Relaxed structures: Cs2S3

The amount of As in Cs2S3 was varied, by putting it in place of one S atom (7-fold site) in cells of 30, 20 and 10 atoms. In each cell the atoms and the lattice relaxed.

As substituting for S (7-fold site) in Cs2S3 (Cmc21), 5.56% As, spin-polarized, relaxed in PBEsol (GPAW):
30
Lattice="-3.7507 -7.9333 5.4947 -3.7585 -7.9763 -5.5646 7.6493 -8.0206 -0.0269" pbc="T T T"
As 2.056 -17.27 -3.827
S -2.01 -9.184 -3.798
S -3.781 -8.115 -3.34
S 0.072 -11.966 -2.253
S 1.744 -13.15 -1.845
S -5.814 -13.149 -1.836
S -1.622 -13.099 -1.785
S -1.638 -5.156 -1.831
Cs -0.002 -16.14 -1.158
Cs 0.054 -8.242 -1.178
Cs 3.797 -10.457 -0.966
Cs -3.719 -10.457 -0.799
Cs -3.71 -14.362 0.828
Cs 3.909 -14.379 0.803
Cs 3.781 -6.343 0.86
Cs 0.125 -20.224 1.05
Cs 0.123 -12.222 1.108
Cs 0.084 -4.32 1.114
S -1.61 -17.13 1.728
S 1.766 -17.112 1.69
S -1.617 -9.155 1.73
S 1.766 -9.127 1.744
S 0.077 -15.978 2.173
S 0.065 -7.998 2.188
S 3.925 -12.018 3.248
S -3.699 -11.938 3.234
S 2.223 -13.152 3.705
S -2.019 -13.107 3.661
Cs -3.724 -8.252 4.289
Cs 0.079 -10.38 4.613

As substituting for S (7-fold site) in Cs2S3 (Cmc21), 8.33% As, spin-polarized, relaxed in PBEsol (GPAW):
20
Lattice="7.628 -0.0649 0.0073 3.8887 -8.0004 5.4988 -3.7502 -7.999 -5.5938" pbc="T T T"
As 2.044 -9.35 -3.807
S -1.99 -9.184 -3.824
S 3.851 -8.204 -3.356
S 0.149 -12.063 -2.306
S 0.064 -3.98 -2.248
S 1.827 -13.224 -1.855
S 1.725 -5.184 -1.851
S 6.089 -13.276 -1.823
S 5.982 -5.163 -1.801
Cs -0.017 -8.171 -1.164
Cs 3.762 -2.48 -0.94
Cs 3.964 -10.56 -0.838
Cs 3.891 -14.391 0.826
Cs 3.89 -6.411 0.837
Cs 7.763 -12.33 1.072
Cs 7.752 -4.388 1.137
S 1.763 -9.154 1.694
S 6.013 -9.223 1.726
S 7.706 -8.082 2.182
Cs 3.907 -8.318 4.298

As substituting for S (7-fold site) in Cs2S3 (Cmc21), 16.7% As, spin-polarized, relaxed in PBEsol (GPAW) (doubtful):
10
Lattice="-3.8338 0.1307 5.6266 -3.8421 -0.007 -5.6311 0.1318 -8.0185 -0.1022" pbc="T T T"
Cs -3.69 -4.348 -4.498
S -3.824 -0.121 -3.425
S -5.89 -5.111 -1.862
S -1.582 -5.136 -1.808
Cs -3.817 -2.47 -0.926
Cs -3.764 -6.23 0.882
S -5.89 -1.04 1.693
As -1.814 -1.23 1.762
S -3.701 -3.893 3.36
Cs -3.91 -0.119 4.413
